Computed properties of In2Ga2AlN5 (C2)

The starting structure is that of GaN (F-43m), with 2/5 of the Ga replaced by In and 1/5 of the Ga replaced by Al in one ordered arrangement.

The geometry is from r2SCAN (VASP, 520 eV cutoff) under symmetry constraints. Single-point runs followed with the hybrid HSE06 (VASP). Values from PBEsol (VASP) follow a separate relaxation.

Computing times, on virtual CPUs of a shared Intel Xeon server
Method | k-points | One run
r2SCAN (VASP) | 7×7×5 | 4.1 min on 4 CPUs
PBEsol (VASP) | 7×7×5 | 6.5 min on 1 CPU
MS1 (VASP) | 7×7×5 | 7.3 min on 2 CPUs
HSE06 (VASP) | 4×4×3 | 13 min on 16 CPUs
One run is the wall time to compute the 10-atom cell from scratch, at fixed geometry with those k-points, plus any analysis of its bands, orbitals and charges, which differs between methods.

The hardness isn't simulated, but is estimated as 0.151 times the shear modulus, by Teter's empirical rule. In tests on known covalent crystals, that was typically within 20% of the measured hardness, and at times 50% off. It leaves out the hardening of real samples by alloying, dopants and other defects.

Monoclinic, C2 (No. 5), with a = 10.337 Å, b = 4.685 Å, c = 7.328 Å, β = 134.2°
N 4c (0.1860, 0.223, 0.076), 2b (0, 0.295, 1/2), 4c (0.0764, 0.757, 0.267)
Al 2a (0, 0.996, 0)
Ga 4c (0.3939, 0.001, 0.190)
In 4c (0.2977, 0.499, 0.394)

At 0 K, PBEsol finds no imaginary vibration at the zone centre.

Property | r2SCAN | HSE06 | PBEsol
Band gap (eV) | 1.41 | 2.16 | 1.00
Formation energy (eV/atom) | −0.620 | n/a | −0.530
Volume per atom (Å³) | 12.72 | n/a | 12.65
Bulk modulus (GPa) | n/a | n/a | 167
Vickers hardness estimate (GPa) | n/a | n/a | 12.5
Harmonic-mean electron mass (m_e) | 0.149 | n/a | 0.123

In r2SCAN the gap is direct; the valence edge is mainly N p; the conduction edge is mainly N s and In s.